Relaxed structures: Zr2Al3C4

Biaxial strain was applied to Zr2Al3C4 in the (11-20) plane. Positive strain is tensile. Indices refer to the conventional cell of the ordered crystal (P63/mmc). The atoms and the rest of the lattice relaxed, so that the only stress is the imposed one.

Zr2Al3C4 (P63/mmc), -2% biaxial strain in the (11-20) plane, relaxed in PBE (VASP):
{"group": "Cmcm", "cell": {"a": 3.395, "b": 5.7, "c": 21.841}, "sites": [["Al", "4c", 0, 0.3357, 0.25], ["Al", "8f", 0, 0.0013, 0.6594], ["C", "4a", 0, 0, 0], ["C", "4c", 0, 0.0025, 0.75], ["C", "8f", 0, 0.3344, 0.1288], ["Zr", "8f", 0, 0.3352, 0.5589]]}

Zr2Al3C4 (P63/mmc), -1% biaxial strain in the (11-20) plane, relaxed in PBE (VASP):
{"group": "Cmcm", "cell": {"a": 3.376, "b": 5.758, "c": 22.064}, "sites": [["Al", "4c", 0, 0.3347, 0.25], ["Al", "8f", 0, 0.0004, 0.6594], ["C", "4a", 0, 0, 0], ["C", "4c", 0, 0.001, 0.75], ["C", "8f", 0, 0.334, 0.1285], ["Zr", "8f", 0, 0.3342, 0.5587]]}

Zr2Al3C4 (P63/mmc), +1% biaxial strain in the (11-20) plane, relaxed in PBE (VASP):
{"group": "Cmcm", "cell": {"a": 3.342, "b": 5.875, "c": 22.51}, "sites": [["Al", "4c", 0, 0.3316, 0.75], ["Al", "8f", 0, 0.0002, 0.1591], ["C", "4a", 0, 0, 0], ["C", "4c", 0, 0.0004, 0.75], ["C", "8f", 0, 0.3323, 0.628], ["Zr", "8f", 0, 0.3326, 0.0583]]}

Zr2Al3C4 (P63/mmc), +2% biaxial strain in the (11-20) plane, relaxed in PBE (VASP):
{"group": "Cmcm", "cell": {"a": 3.327, "b": 5.933, "c": 22.733}, "sites": [["Al", "4c", 0, 0.3296, 0.75], ["Al", "8f", 0, 0.0008, 0.1589], ["C", "4a", 0, 0, 0], ["C", "4c", 0, 0.0002, 0.75], ["C", "8f", 0, 0.331, 0.6278], ["Zr", "8f", 0, 0.3321, 0.0581]]}

Zr2Al3C4 (P63/mmc), +2% biaxial strain in the (11-20) plane, other dimensions held, relaxed in PBE (VASP):
{"group": "Cmcm", "cell": {"a": 3.358, "b": 5.933, "c": 22.733}, "sites": [["Al", "4c", 0, 0.3306, 0.75], ["Al", "8f", 0, 0.0008, 0.1588], ["C", "4a", 0, 0, 0], ["C", "4c", 0, 0.0001, 0.25], ["C", "8f", 0, 0.3316, 0.6278], ["Zr", "8f", 0, 0.3325, 0.058]]}
